Relaxed structures: TiB

In TiB, every B atom was replaced by C, Al or Se. Each began in the structure of TiB, and the atoms and the lattice relaxed within its symmetry.

TiB (Pnma), relaxed in PW91 (VASP):
{"group": "Pnma", "cell": {"a": 6.118, "b": 3.052, "c": 4.568}, "sites": [["B", "4c", 0.0299, 0.25, 0.5986], ["Ti", "4c", 0.1774, 0.25, 0.1221]]}

TiAl (Pnma), relaxed in PBEsol (GPAW):
{"group": "Pnma", "cell": {"a": 5.205, "b": 4.482, "c": 5.43}, "sites": [["Al", "4c", 0.0876, 0.25, 0.6276], ["Ti", "4c", 0.1173, 0.25, 0.1261]]}

TiAl (Pnma), relaxed in PW91 (VASP):
{"group": "Pnma", "cell": {"a": 5.26, "b": 4.516, "c": 5.475}, "sites": [["Al", "4c", 0.087, 0.25, 0.6278], ["Ti", "4c", 0.1178, 0.25, 0.1262]]}

TiAl (Pnma), relaxed in PBE (SIESTA):
{"group": "Pnma", "cell": {"a": 5.256, "b": 4.53, "c": 5.485}, "sites": [["Al", "4c", 0.0871, 0.25, 0.6273], ["Ti", "4c", 0.1173, 0.25, 0.1263]]}

TiSe (Pm-3m), relaxed in PBEsol (GPAW):
{"group": "Pm-3m", "cell": {"a": 3.157}, "sites": [["Se", "1a", 0, 0, 0], ["Ti", "1b", 0.5, 0.5, 0.5]]}

TiSe (Pm-3m), relaxed in PW91 (VASP):
{"group": "Pm-3m", "cell": {"a": 3.208}, "sites": [["Se", "1a", 0, 0, 0], ["Ti", "1b", 0.5, 0.5, 0.5]]}

TiSe (Pm-3m), relaxed in PBE (SIESTA):
{"group": "Pm-3m", "cell": {"a": 3.221}, "sites": [["Se", "1a", 0, 0, 0], ["Ti", "1b", 0.5, 0.5, 0.5]]}

TiC (Immm), held on the lattice of TiB, relaxed in PBEsol (GPAW):
{"group": "Immm", "cell": {"a": 3.032, "b": 3.033, "c": 4.528}, "sites": [["C", "2d", 0, 0.5, 0], ["Ti", "2b", 0, 0.5, 0.5]]}

TiC (Immm), held on the lattice of TiB, relaxed in PW91 (VASP):
{"group": "Immm", "cell": {"a": 3.053, "b": 3.059, "c": 4.568}, "sites": [["C", "2b", 0, 0.5, 0.5], ["Ti", "2d", 0, 0.5, 0]]}

TiC (Immm), held on the lattice of TiB, relaxed in PBE (SIESTA):
{"group": "Immm", "cell": {"a": 3.057, "b": 3.063, "c": 4.571}, "sites": [["C", "2d", 0, 0.5, 0], ["Ti", "2b", 0, 0.5, 0.5]]}
